Monoclinic SrPdAl2 from first principles

This crystal was built from SrNiAl2 (Cmcm) by replacing Ni by Fe, then replacing Fe by Pd.

Method
Structure relaxed by r2SCAN in our DFT code. Relaxed separately: the hybrid HSE06 (our DFT code), PBEsol (our DFT code) and the machine-learned potential PET-OMat-S.

Computing times, on virtual CPUs of a shared AMD EPYC server
Method | k-points | One run
r2SCAN (our DFT code) | 5×4×4 | 1.9 min on 1 CPU
PBEsol (our DFT code) | 5×4×4 | 66 s on 1 CPU
r2SCAN+rVV10 (our DFT code) | 5×4×4 | 2 min on 4 CPUs
OFR2 (VASP) | 5×4×4 | not given
HSE06 (our DFT code) | 5×4×4 | 70 s on 6 CPUs
PET-OMat-S | n/a | under 1 s on 1 CPU
One run is the wall time to compute the 16-atom cell from scratch, at fixed geometry with those k-points, plus any analysis of its bands, orbitals and charges, which differs between methods.

To within 0.02 Å, the relaxed crystal has the higher symmetry Cmcm. In a test of crystals so near a higher symmetry, about one in twenty had stopped over 1 meV per atom short of its minimum. HSE06 tends to make a metal's bands too wide and its moments too large, so a GGA is often nearer to measurement. The density of states is a broadened average over interpolated bands, and can be 20% or more from the value at the Fermi level itself.

Properties
Property | Method and value
Formation energy (eV/atom) | r2SCAN gives −0.669, HSE06 gives −0.704, PBEsol gives −0.625, PET-OMat-S gives −0.620
Volume per atom (Å³) | r2SCAN gives 22.53, HSE06 gives 22.53, PBEsol gives 21.77, PET-OMat-S gives 22.47
Bulk modulus (GPa) | r2SCAN gives 56, PBEsol gives 57, PET-OMat-S gives 55
Density of states within 0.4 eV of E_F (states/eV per atom) | r2SCAN gives 0.44, HSE06 gives 0.39, PBEsol gives 0.47
Shear modulus (GPa) | r2SCAN gives 35, PBEsol gives 34, PET-OMat-S gives 30
Debye temperature from elasticity (K) | r2SCAN gives 322, PBEsol gives 318, PET-OMat-S gives 302

It has no band gap in r2SCAN. It has none in HSE06 either.

Stability
At 0 K, PBEsol finds no imaginary vibration at the zone centre.

Structure
The crystal is monoclinic, P21/m (No. 11), with a = 4.255 Å, b = 7.387 Å, c = 6.115 Å, β = 110.3°. Its sites are Al 4f (0.682, 0.062, 0.363); Pd 2e (0.223, 1/4, 0.445); Sr 2e (0.046, 3/4, 0.092).